Crystal record: Li2Nd3Fe6 (Im-3m)

The starting structure is that of Ho3Ni6Ga2 (Im-3m), with Ho replaced by Nd, Ni replaced by Fe, and Ga replaced by Li.

Method
VASP relaxed the atoms and the lattice in PBE, with PBE PAW potentials (Li_sv, Fe_pv, Nd_3), a 520 eV cutoff, Gaussian smearing of 0.1 eV and 4×4×4 k-points along the computed cell's own vectors. The spins are collinear and spin–orbit coupling is left out, so no moment has an orbital part. An atom's moment is the part within a sphere round it, so the atoms' moments needn't add up to the cell's. In a test, such moments on V to Ni lay typically 0.2 to 0.4 μB from measured ordered moments. In a test, a search of spin orders like the one below ended with antiparallel spins for three in four known antiferromagnets, and with parallel ones for seven in eight ferromagnets.

Computing times, on virtual CPUs of a shared Intel Xeon server
Method | k-points | Work | Runs | Total CPU time
PBE (VASP) | 4×4×4 | 1 cell of 22 atoms, relaxed | 5 | 18 h
A total includes any relaxation, mostly from another method's geometry, and further runs for band edges, spin states, other properties or references, whose cells and meshes can differ.

The 4f electrons of Nd are frozen in the core, as in Nd³⁺, so no computed moment includes theirs. By Hund's rules the free ion has 3.27 μB, from spin and orbit together, and a crystal's field can lower that. The PBE formation energy is against the pure elements, each relaxed by the same method, and has no fitted corrections. In a test on known compounds, such values lay typically 0.05 eV per atom from measured enthalpies, and over 0.18 in one case of ten.

Structure
The crystal is cubic (Im-3m). Its 22-atom cell in JSON:
{"lattice_angstrom": [[-4.5543, 4.5543, 4.5543], [4.5543, -4.5543, 4.5543], [4.5543, 4.5543, -4.5543]], "species": ["Li", "Li", "Li", "Li", "Fe", "Fe", "Fe", "Fe", "Fe", "Fe", "Fe", "Fe", "Fe", "Fe", "Fe", "Fe", "Nd", "Nd", "Nd", "Nd", "Nd", "Nd"], "fractional": [[0.0, 0.0, 0.5], [0.0, 0.5, 0.0], [0.5, 0.0, 0.0], [0.5, 0.5, 0.5], [0.3406, 0.3406, 0.6813], [0.6594, 0.0, 0.3406], [0.0, 0.6594, 0.3406], [0.6594, 0.3406, 0.0], [0.3406, 0.6813, 0.3406], [0.0, 0.3406, 0.6594], [0.3406, 0.6594, 0.0], [0.3406, 0.0, 0.6594], [0.6813, 0.3406, 0.3406], [0.6594, 0.6594, 0.3187], [0.6594, 0.3187, 0.6594], [0.3187, 0.6594, 0.6594], [0.7156, 0.7156, 0.0], [0.2844, 0.0, 0.2844], [0.0, 0.2844, 0.2844], [0.2844, 0.2844, 0.0], [0.7156, 0.0, 0.7156], [0.0, 0.7156, 0.7156]]}

Spin moments in μB, without the 4f electrons of Nd, in the same order of atoms:
PBE: −0.03 −0.03 −0.03 −0.03 2.24 2.24 2.24 2.24 2.24 2.24 2.24 2.24 2.24 2.24 2.24 2.24 −0.27 −0.27 −0.27 −0.27 −0.27 −0.27

Results
Property | Method and value
Net spin moment of the 22-atom cell, without the 4f electrons of Nd | PBE gives 23.37 μB
Formation energy | PBE gives 0.212 eV/atom
Volume | PBE gives 17.18 Å³ per atom

In PBE the state given has parallel spins, and no gap or one of under 0.1 eV. Its spins started with sizes of 3 μB on Fe. The crystal was first relaxed from a start with parallel spins, and two other patterns of signs were then tried at that geometry. The first state is the one given. The nearest other had antiparallel spins that cancel, and lay 203 meV per atom of Fe above it. An order that wasn't tried may lie lower. The relaxation kept the symmetry of the atoms and their starting spins. Any distortions of under 0.02 Å were then averaged out.

As the formation energy is positive, the crystal is unstable against its elements in this method.